Monoclinic Cr2AsPS8 from first principles

Cr2AsPS8 was modelled from CrPS4 (C2) by replacing 50% of the P by As in an ordered pattern.

The geometry is from r2SCAN+rVV10 (our DFT code, 500 eV cutoff) under symmetry constraints. Single-point runs followed with the hybrid HSE06 (VASP). Values from rVV10 (our DFT code) follow a separate relaxation.

Computing times, on virtual CPUs of a shared AMD EPYC server
Method | k-points | One run
r2SCAN+rVV10 (our DFT code) | 4×4×4 | 78 s on 2 CPUs
r2SCAN+rVV10 (VASP) | 4×4×4 | not given
rVV10 (our DFT code) | 4×4×4 | 1.7 min on 1 CPU
r2SCAN (VASP) | 4×4×4 | not given
SCAN+rVV10 (VASP) | 4×4×4 | not given
HSE06 (VASP) | 3×3×3 | not given
PBEsol+DMFT (w2dynamics) | 6×6×6 | not given
One run is the wall time to compute the 12-atom cell from scratch, at fixed geometry with those k-points, plus any analysis of its bands, orbitals and charges, which differs between methods. DMFT's k-points and times are for primitive cells, which can have fewer atoms, and one run covers its bands and all the iterations of its loop.

The formation energy's elemental references include orthorhombic P and the S8 molecule. Bulk Cr2AsPS8 was computed with parallel spins. At its relaxed geometry under rVV10, the lower of two antiparallel starts ends within 15 meV per magnetic atom, so the true order is left open.

The crystal is monoclinic (Cm). Its primitive cell in fractional coordinates:
a, b, c = 6.628, 6.628, 6.152 Å; α, β, γ = 91.32°, 91.32°, 66.52°
As 0.9584 0.455 0.836
P 0.5483 0.0449 0.1614
S 0.36 0.8566 0.1911
S 0.1572 0.6538 0.8048
S 0.8743 0.3709 0.1594
S 0.6253 0.122 0.8544
S 0.6359 0.6243 0.6989
S 0.379 0.3455 0.295
S 0.1277 0.1325 0.6989
S 0.8489 0.8756 0.295
Cr 0.9986 0.0033 0.0026
Cr 0.5067 0.4952 0.0026

At 0 K, rVV10 finds no imaginary vibration at the zone centre.

Property | r2SCAN+rVV10 | HSE06 | rVV10
Band gap (eV) | 0.73 | 1.61 | 0.02
Formation energy (eV/atom) | −0.610 | n/a | −0.463
Spin moment per atom (μB) | 0.50 | 0.50 | 0.50
Volume per atom (Å³) | 20.65 | n/a | 20.95
Bulk modulus (GPa) | 32 | n/a | 34

In r2SCAN+rVV10 the valence edge is mainly S p; the conduction edge is mainly S p and Cr d. LDA in the program GPAW disagrees on the volume per atom, giving 18.99 Å³. Dynamical mean-field theory (PBEsol+DMFT in w2dynamics; U = 4.5 eV and J = 0.7 eV on Cr d; a static U of 2 eV on As p and 2 eV on P p and 3 eV on S p) describes the paramagnet at 600 K. Such results depend on U and J, and a gap is typically 0.6 eV off. The paramagnet is an insulator, whose states are 42% Cr d just below the gap and 60% just above. It has a gap of about 1.3 eV and unscreened d moments of up to 3.1 μB.